Relaxed structures: Bi3O5

In Bi3O5, one Bi atom in 12 (site 1 of 4) was replaced by As, Sn or Sb. All runs used one cell of 32 atoms, in which the atoms and the lattice relaxed.

Bi3O5 (P-1), relaxed in HSE06:
{"group": "P-1", "cell": {"a": 5.762, "b": 6.694, "c": 8.082, "alpha": 69.88, "beta": 89.98, "gamma": 68.0}, "sites": [["Bi", "1a", 0, 0, 0], ["Bi", "1b", 0, 0, 0.5], ["Bi", "2i", 0.2844, 0.4074, 0.16], ["Bi", "2i", 0.3324, 0.3607, 0.6445], ["O", "2i", 0.0704, 0.3005, 0.9744], ["O", "2i", 0.0957, 0.3388, 0.3822], ["O", "2i", 0.139, 0.9978, 0.7703], ["O", "2i", 0.3539, 0.7234, 0.1468], ["O", "2i", 0.3893, 0.6849, 0.5467]]}

Bi3O5 (P-1), relaxed in PBEsol:
{"group": "P-1", "cell": {"a": 5.697, "b": 6.677, "c": 8.022, "alpha": 69.95, "beta": 89.06, "gamma": 67.58}, "sites": [["Bi", "1a", 0, 0, 0], ["Bi", "1b", 0, 0, 0.5], ["Bi", "2i", 0.3019, 0.4001, 0.161], ["Bi", "2i", 0.3216, 0.3564, 0.6464], ["O", "2i", 0.0702, 0.3004, 0.9776], ["O", "2i", 0.0969, 0.3386, 0.3857], ["O", "2i", 0.1575, 0.0045, 0.7644], ["O", "2i", 0.3611, 0.7246, 0.1414], ["O", "2i", 0.3975, 0.6858, 0.5546]]}

Bi3O5 (P-1), relaxed in r2SCAN:
{"group": "P-1", "cell": {"a": 5.749, "b": 6.685, "c": 8.093, "alpha": 69.87, "beta": 89.52, "gamma": 67.76}, "sites": [["Bi", "1a", 0, 0, 0], ["Bi", "1b", 0, 0, 0.5], ["Bi", "2i", 0.2913, 0.4028, 0.1608], ["Bi", "2i", 0.3289, 0.358, 0.6457], ["O", "2i", 0.0713, 0.302, 0.9728], ["O", "2i", 0.0956, 0.3407, 0.3842], ["O", "2i", 0.1438, 0.9975, 0.7679], ["O", "2i", 0.3576, 0.7223, 0.1439], ["O", "2i", 0.3922, 0.6842, 0.5503]]}

As substituting for Bi (site 1 of 4) in Bi3O5 (P-1), 1 in 12, relaxed in HSE06:
{"group": "P-1", "cell": {"a": 6.699, "b": 8.418, "c": 9.801, "alpha": 67.57, "beta": 88.78, "gamma": 80.04}, "sites": [["As", "1a", 0, 0, 0], ["Bi", "1h", 0.5, 0.5, 0.5], ["Bi", "2i", 0.1166, 0.2617, 0.5723], ["Bi", "2i", 0.154, 0.4978, 0.1752], ["Bi", "2i", 0.256, 0.7733, 0.7689], ["Bi", "2i", 0.3275, 0.0179, 0.3433], ["Bi", "2i", 0.3294, 0.2197, 0.9379], ["O", "2i", 0.0314, 0.2143, 0.8479], ["O", "2i", 0.0983, 0.247, 0.3384], ["O", "2i", 0.1495, 0.0687, 0.1176], ["O", "2i", 0.1601, 0.4746, 0.9041], ["O", "2i", 0.1972, 0.5049, 0.4062], ["O", "2i", 0.234, 0.9057, 0.9441], ["O", "2i", 0.327, 0.015, 0.5879], ["O", "2i", 0.3739, 0.6768, 0.583], ["O", "2i", 0.388, 0.2944, 0.6715], ["O", "2i", 0.4283, 0.2449, 0.1756]]}

As substituting for Bi (site 1 of 4) in Bi3O5 (P-1), 1 in 12, relaxed in PBEsol:
{"group": "P-1", "cell": {"a": 6.603, "b": 8.383, "c": 9.732, "alpha": 67.62, "beta": 87.57, "gamma": 80.04}, "sites": [["As", "1a", 0, 0, 0], ["Bi", "1h", 0.5, 0.5, 0.5], ["Bi", "2i", 0.1026, 0.2611, 0.5813], ["Bi", "2i", 0.1601, 0.4836, 0.1724], ["Bi", "2i", 0.2417, 0.7719, 0.7712], ["Bi", "2i", 0.3302, 0.0064, 0.3528], ["Bi", "2i", 0.3344, 0.2149, 0.9429], ["O", "2i", 0.0263, 0.219, 0.8466], ["O", "2i", 0.0773, 0.2416, 0.3435], ["O", "2i", 0.1106, 0.0863, 0.124], ["O", "2i", 0.1673, 0.4859, 0.9082], ["O", "2i", 0.1967, 0.5023, 0.411], ["O", "2i", 0.2613, 0.9216, 0.9548], ["O", "2i", 0.3272, 0.0214, 0.5826], ["O", "2i", 0.3642, 0.6913, 0.5759], ["O", "2i", 0.3918, 0.2926, 0.6794], ["O", "2i", 0.4208, 0.2492, 0.1784]]}

As substituting for Bi (site 1 of 4) in Bi3O5 (P-1), 1 in 12, relaxed in r2SCAN:
{"group": "P-1", "cell": {"a": 6.643, "b": 8.418, "c": 9.806, "alpha": 67.26, "beta": 88.06, "gamma": 80.15}, "sites": [["As", "1a", 0, 0, 0], ["Bi", "1h", 0.5, 0.5, 0.5], ["Bi", "2i", 0.1085, 0.2602, 0.5784], ["Bi", "2i", 0.1586, 0.4926, 0.1744], ["Bi", "2i", 0.2496, 0.7713, 0.7708], ["Bi", "2i", 0.3282, 0.0128, 0.349], ["Bi", "2i", 0.3338, 0.2187, 0.9407], ["O", "2i", 0.0307, 0.217, 0.8465], ["O", "2i", 0.0897, 0.246, 0.3406], ["O", "2i", 0.1357, 0.0756, 0.1193], ["O", "2i", 0.1624, 0.4782, 0.9069], ["O", "2i", 0.1942, 0.5054, 0.4095], ["O", "2i", 0.2449, 0.9116, 0.9477], ["O", "2i", 0.3289, 0.017, 0.5858], ["O", "2i", 0.3736, 0.6804, 0.5843], ["O", "2i", 0.3893, 0.2922, 0.6744], ["O", "2i", 0.4253, 0.2475, 0.1762]]}

Sn substituting for Bi (site 1 of 4) in Bi3O5 (P-1), 1 in 12, spin-polarized, relaxed in HSE06:
32
Lattice="-3.2633 6.1968 0.0032 -2.3948 -3.1515 7.2577 5.9112 2.9241 7.399" pbc="T T T"
O -1.928 5.076 1.006
O -0.857 0.725 1.813
Bi -0.511 5.127 2.653
O -1.541 3.344 3.105
Bi -0.091 1.491 3.605
O -1.994 5.902 3.92
O -1.478 -0.621 4.462
O 1.02 6.303 4.593
Bi -3.171 4.012 4.736
Bi 2.75 3.972 5.013
O 1.766 2.273 5.892
Bi -2.707 -0.033 6.045
O -0.864 4.001 6.005
Bi -0.034 6.19 6.372
O 1.52 4.742 7.031
O -1.359 -1.432 7.094
O -0.859 1.202 7.199
Bi 0.314 2.969 7.32
Sn 5.8 2.951 7.433
O 1.482 7.399 7.611
Bi 0.17 -0.286 8.375
Bi 2.932 6.017 8.587
O 1.246 1.695 8.675
O -0.503 4.003 8.947
O -1.081 -0.208 10.026
Bi 3.069 1.81 10.018
O 1.666 6.195 10.29
O 2.048 0.041 10.879
Bi 0.156 4.503 11.046
O 1.86 3.008 11.385
O 0.958 5.38 12.886
O 2.014 1.011 13.678

Sn substituting for Bi (site 1 of 4) in Bi3O5 (P-1), 1 in 12, spin-polarized, relaxed in PBEsol:
32
Lattice="-3.1398 6.127 -0.0263 -2.4085 -3.2054 7.2691 5.8148 2.9232 7.3451" pbc="T T T"
O -1.795 4.979 0.955
O -0.881 0.679 1.853
Bi -0.328 5.035 2.615
O -1.519 3.264 3.102
Bi -0.068 1.46 3.702
O -1.798 5.832 3.999
O -1.404 -0.525 4.465
O 1.055 6.195 4.521
Bi -2.997 3.936 4.759
Bi 2.719 4.027 4.889
O 1.727 2.215 5.736
O -0.937 3.936 5.939
Bi -2.704 -0.019 6.068
Bi -0.133 6.229 6.254
O 1.45 4.685 7.05
O -1.331 -1.485 7.115
O -0.848 1.107 7.163
Bi 0.294 2.908 7.271
Sn 5.719 2.955 7.386
O 1.437 7.359 7.541
Bi 0.217 -0.38 8.428
O 1.364 1.596 8.522
Bi 2.931 5.897 8.488
O -0.668 3.76 8.945
Bi 3.156 1.793 9.915
O -1.114 -0.16 10.058
O 1.597 6.08 10.183
O 1.912 -0.002 10.767
Bi 0.162 4.412 10.983
O 1.78 2.886 11.346
O 1.001 5.231 12.841
O 1.932 0.99 13.66

Sn substituting for Bi (site 1 of 4) in Bi3O5 (P-1), 1 in 12, spin-polarized, relaxed in r2SCAN:
32
Lattice="-3.2106 6.1769 -0.0067 -2.4098 -3.1812 7.2363 5.8812 2.9374 7.349" pbc="T T T"
O -1.879 5.069 0.999
O -0.884 0.701 1.837
Bi -0.432 5.093 2.644
O -1.534 3.305 3.088
Bi -0.093 1.477 3.649
O -1.916 5.867 3.96
O -1.45 -0.615 4.451
O 1.013 6.321 4.553
Bi -3.082 3.962 4.732
Bi 2.751 3.99 4.937
O 1.84 2.24 5.834
O -0.826 3.943 5.857
Bi -2.707 -0.017 6.035
Bi -0.083 6.247 6.312
O 1.494 4.726 7.045
O -1.366 -1.457 7.101
O -0.833 1.152 7.115
Bi 0.305 2.954 7.269
Sn 5.768 2.972 7.387
O 1.462 7.408 7.539
Bi 0.19 -0.339 8.368
Bi 2.942 5.98 8.498
O 1.24 1.682 8.638
O -0.646 3.932 8.879
Bi 3.117 1.824 9.933
O -1.099 -0.219 10.013
O 1.65 6.167 10.203
O 1.994 0.039 10.797
Bi 0.158 4.48 10.971
O 1.871 3.009 11.323
O 0.958 5.33 12.823
O 1.979 1.018 13.62
